Relaxed structures: YPd5Te

One point defect at a time was put into YPd5Te: Y vacancy; Y interstitial. The perfect cell has 28 atoms. Its lattice was held, and the atoms relaxed.

YPd5Te (P4/mmm), relaxed in r2SCAN+SOC:
{"group": "P4/mmm", "cell": {"a": 4.175, "c": 7.357}, "sites": [["Pd", "1c", 0.5, 0.5, 0], ["Pd", "4i", 0, 0.5, 0.2716], ["Te", "1d", 0.5, 0.5, 0.5], ["Y", "1a", 0, 0, 0]]}

A neutral Y vacancy in YPd5Te (P4/mmm), 28-atom cell, relaxed in r2SCAN:
{"group": "I4/mmm", "cell": {"a": 8.357, "c": 14.69}, "sites": [["Pd", "8h", 0.2469, 0.2469, 0], ["Pd", "16n", 0, 0.2415, 0.1322], ["Pd", "16n", 0, 0.2513, 0.3634], ["Te", "8f", 0.25, 0.25, 0.25], ["Y", "2b", 0, 0, 0.5], ["Y", "4c", 0, 0.5, 0]]}

A neutral Y vacancy in YPd5Te (P4/mmm), 28-atom cell, relaxed in PBEsol:
{"group": "I4/mmm", "cell": {"a": 8.242, "c": 14.671}, "sites": [["Pd", "8h", 0.2461, 0.2461, 0], ["Pd", "16n", 0, 0.242, 0.1329], ["Pd", "16n", 0, 0.2513, 0.3634], ["Te", "8f", 0.25, 0.25, 0.25], ["Y", "2b", 0, 0, 0.5], ["Y", "4c", 0, 0.5, 0]]}

A neutral Y vacancy in YPd5Te (P4/mmm), 28-atom cell, relaxed in r2SCAN+SOC:
{"group": "I4/mmm", "cell": {"a": 8.35, "c": 14.715}, "sites": [["Pd", "8h", 0.2467, 0.2467, 0], ["Pd", "16n", 0, 0.2414, 0.132], ["Pd", "16n", 0, 0.2513, 0.3636], ["Te", "8f", 0.25, 0.25, 0.25], ["Y", "2b", 0, 0, 0.5], ["Y", "4c", 0, 0.5, 0]]}

A neutral Y interstitial in YPd5Te (P4/mmm), 28-atom cell, relaxed in r2SCAN:
{"group": "I4/mmm", "cell": {"a": 8.357, "c": 14.69}, "sites": [["Pd", "8f", 0.25, 0.25, 0.25], ["Pd", "16n", 0, 0.2482, 0.1189], ["Pd", "16n", 0, 0.2601, 0.3826], ["Te", "8h", 0.2393, 0.2393, 0], ["Y", "2b", 0, 0, 0.5], ["Y", "4d", 0, 0.5, 0.25], ["Y", "4e", 0, 0, 0.2508]]}

A neutral Y interstitial in YPd5Te (P4/mmm), 28-atom cell, relaxed in PBEsol:
{"group": "I4/mmm", "cell": {"a": 8.242, "c": 14.671}, "sites": [["Pd", "8f", 0.25, 0.25, 0.25], ["Pd", "16n", 0, 0.2463, 0.38], ["Pd", "16n", 0, 0.2622, 0.1153], ["Te", "8h", 0.2368, 0.2368, 0.5], ["Y", "2a", 0, 0, 0], ["Y", "4d", 0, 0.5, 0.25], ["Y", "4e", 0, 0, 0.2462]]}

A neutral Y interstitial in YPd5Te (P4/mmm), 28-atom cell, relaxed in r2SCAN+SOC:
{"group": "I4/mmm", "cell": {"a": 8.35, "c": 14.715}, "sites": [["Pd", "8f", 0.25, 0.25, 0.25], ["Pd", "16n", 0, 0.2481, 0.3809], ["Pd", "16n", 0, 0.26, 0.1175], ["Te", "8h", 0.2391, 0.2391, 0.5], ["Y", "2a", 0, 0, 0], ["Y", "4d", 0, 0.5, 0.25], ["Y", "4e", 0, 0, 0.2491]]}
